HfTi3Al8 (Cm)

HfTi3Al8 was derived from TiAl2 (Cmmm) by replacing 25% of the Ti by Nb in an ordered pattern, then replacing Nb by Hf.

How was it computed?
The geometry is from r2SCAN (VASP, 450 eV cutoff) under symmetry constraints. Values from PBEsol (GPAW) and the machine-learned potential PET-OMat-S follow a separate relaxation.

Computing times, on virtual CPUs of a shared Intel Xeon server
Method | k-points | One run
r2SCAN (VASP) | 6×6×5 | not given
r2SCAN (GPAW) | 6×6×5 | 3.6 min on 8 CPUs
PBEsol (GPAW) | 6×6×5 | 2.7 min on 4 CPUs
rMS-RPBEl (VASP) | 6×6×5 | not given
PET-OMat-S | n/a | under 1 s on 1 CPU
One run is the wall time to compute the 12-atom cell from scratch, at fixed geometry with those k-points, plus any analysis of its bands, orbitals and charges, which differs between methods.

The density of states is a broadened average over interpolated bands, and can be 20% or more from the value at the Fermi level itself.

Where are the atoms?
The crystal is monoclinic (Cm). Its primitive cell in fractional coordinates:
a, b, c = 5.64, 5.64, 6.407 Å; α, β, γ = 102.41°, 77.59°, 88.67°
Al 0.9986 0.0014 0.9952
Al 0.5036 0.4964 0.996
Al 0.5032 0.0013 0.9962
Al 0.9987 0.4968 0.9962
Al 0.3376 0.1666 0.6578
Al 0.8334 0.6624 0.6578
Al 0.663 0.8366 0.3474
Al 0.1634 0.337 0.3474
Hf 0.1713 0.8287 0.315
Ti 0.6721 0.3279 0.3121
Ti 0.328 0.672 0.6906
Ti 0.827 0.173 0.6884

What does the calculation predict?
Property | Method and value
Formation energy (eV/atom) | r2SCAN gives −0.465, PBEsol gives −0.428, PET-OMat-S gives −0.431
Volume per atom (Å³) | r2SCAN gives 16.16, PBEsol gives 16.07, PET-OMat-S gives 16.40
Bulk modulus (GPa) | PET-OMat-S gives 104
Density of states within 0.4 eV of E_F (states/eV per atom) | r2SCAN gives 0.41, PBEsol gives 0.46

It has no band gap in r2SCAN, and the states at the Fermi level are mainly Ti d.

What is known of its stability?
At 0 K, PET-OMat-S finds no imaginary vibration at the zone centre.